Relaxed structures: Lu3Pd4

In Lu3Pd4, one Pd atom in 16 (site 2 of 3) was replaced by Cu or Au. All runs used one cell of 28 atoms, in which the atoms and the lattice relaxed.

Lu3Pd4 (R-3), relaxed in BEEF-vdW (VASP):
{"group": "R-3", "cell": {"a": 13.059, "c": 5.748}, "sites": [["Lu", "18f", 0.0409, 0.2124, 0.2315], ["Pd", "3a", 0, 0, 0], ["Pd", "3b", 0, 0, 0.5], ["Pd", "18f", 0.0504, 0.2651, 0.7169]]}

Lu3Pd4 (R-3), relaxed in HSE06 (our DFT code):
{"group": "R-3", "cell": {"a": 12.982, "c": 5.679}, "sites": [["Lu", "18f", 0.0399, 0.2111, 0.2354], ["Pd", "3a", 0, 0, 0], ["Pd", "3b", 0, 0, 0.5], ["Pd", "18f", 0.0495, 0.2658, 0.7226]]}

Lu3Pd4 (R-3), relaxed in rev-vdW-DF2 (CP2K):
{"group": "R-3", "cell": {"a": 12.854, "c": 5.654}, "sites": [["Lu", "18f", 0.0413, 0.2126, 0.2335], ["Pd", "3a", 0, 0, 0], ["Pd", "3b", 0, 0, 0.5], ["Pd", "18f", 0.0503, 0.265, 0.7189]]}

Cu substituting for Pd (site 2 of 3) in Lu3Pd4 (R-3), 1 in 16, relaxed in r2SCAN (our DFT code):
{"group": "R-3", "cell": {"a": 12.906, "c": 11.223}, "sites": [["Cu", "3a", 0, 0, 0], ["Lu", "18f", 0.0408, 0.209, 0.6349], ["Lu", "18f", 0.0418, 0.2168, 0.1344], ["Pd", "3b", 0, 0, 0.5], ["Pd", "6c", 0, 0, 0.2369], ["Pd", "18f", 0.0501, 0.2633, 0.8909], ["Pd", "18f", 0.0518, 0.2679, 0.3914]]}

Cu substituting for Pd (site 2 of 3) in Lu3Pd4 (R-3), 1 in 16, relaxed in PBEsol (our DFT code):
{"group": "R-3", "cell": {"a": 12.799, "c": 11.147}, "sites": [["Cu", "3a", 0, 0, 0], ["Lu", "18f", 0.0416, 0.2101, 0.6356], ["Lu", "18f", 0.0426, 0.2174, 0.1353], ["Pd", "3b", 0, 0, 0.5], ["Pd", "6c", 0, 0, 0.2378], ["Pd", "18f", 0.0506, 0.2634, 0.8913], ["Pd", "18f", 0.0521, 0.2675, 0.3918]]}

Cu substituting for Pd (site 2 of 3) in Lu3Pd4 (R-3), 1 in 16, relaxed in BEEF-vdW (VASP):
{"group": "R-3", "cell": {"a": 13.08, "c": 11.442}, "sites": [["Cu", "3a", 0, 0, 0], ["Lu", "18f", 0.0412, 0.2101, 0.6364], ["Lu", "18f", 0.0421, 0.2179, 0.1368], ["Pd", "3b", 0, 0, 0.5], ["Pd", "6c", 0, 0, 0.2377], ["Pd", "18f", 0.0501, 0.2619, 0.893], ["Pd", "18f", 0.0519, 0.2668, 0.3933]]}

Cu substituting for Pd (site 2 of 3) in Lu3Pd4 (R-3), 1 in 16, relaxed in HSE06 (our DFT code):
{"group": "R-3", "cell": {"a": 13.018, "c": 11.294}, "sites": [["Cu", "3a", 0, 0, 0], ["Lu", "18f", 0.0401, 0.2085, 0.6345], ["Lu", "18f", 0.0411, 0.217, 0.1347], ["Pd", "3b", 0, 0, 0.5], ["Pd", "6c", 0, 0, 0.2373], ["Pd", "18f", 0.0491, 0.2625, 0.89], ["Pd", "18f", 0.0511, 0.2679, 0.3904]]}

Au substituting for Pd (site 2 of 3) in Lu3Pd4 (R-3), 1 in 16, relaxed in r2SCAN (our DFT code):
{"group": "R-3", "cell": {"a": 12.904, "c": 11.308}, "sites": [["Au", "3a", 0, 0, 0], ["Lu", "18f", 0.0411, 0.2112, 0.6342], ["Lu", "18f", 0.042, 0.2163, 0.136], ["Pd", "3b", 0, 0, 0.5], ["Pd", "6c", 0, 0, 0.248], ["Pd", "18f", 0.0508, 0.2657, 0.8914], ["Pd", "18f", 0.0516, 0.2671, 0.3918]]}

Au substituting for Pd (site 2 of 3) in Lu3Pd4 (R-3), 1 in 16, relaxed in PBEsol (our DFT code):
{"group": "R-3", "cell": {"a": 12.798, "c": 11.221}, "sites": [["Au", "3a", 0, 0, 0], ["Lu", "18f", 0.0419, 0.2121, 0.6348], ["Lu", "18f", 0.0427, 0.217, 0.1368], ["Pd", "3b", 0, 0, 0.5], ["Pd", "6c", 0, 0, 0.2481], ["Pd", "18f", 0.0511, 0.2652, 0.8917], ["Pd", "18f", 0.0518, 0.2668, 0.392]]}

Au substituting for Pd (site 2 of 3) in Lu3Pd4 (R-3), 1 in 16, relaxed in BEEF-vdW (VASP):
{"group": "R-3", "cell": {"a": 13.085, "c": 11.511}, "sites": [["Au", "3a", 0, 0, 0], ["Lu", "18f", 0.0416, 0.2122, 0.6357], ["Lu", "18f", 0.0422, 0.2174, 0.1383], ["Pd", "3b", 0, 0, 0.5], ["Pd", "6c", 0, 0, 0.2482], ["Pd", "18f", 0.0508, 0.2642, 0.8934], ["Pd", "18f", 0.0517, 0.2661, 0.3934]]}

Au substituting for Pd (site 2 of 3) in Lu3Pd4 (R-3), 1 in 16, relaxed in HSE06 (our DFT code):
{"group": "R-3", "cell": {"a": 13.014, "c": 11.367}, "sites": [["Au", "3a", 0, 0, 0], ["Lu", "18f", 0.0402, 0.2102, 0.6334], ["Lu", "18f", 0.0411, 0.2161, 0.1354], ["Pd", "3b", 0, 0, 0.5], ["Pd", "6c", 0, 0, 0.2472], ["Pd", "18f", 0.0496, 0.2648, 0.8899], ["Pd", "18f", 0.0507, 0.2671, 0.3903]]}
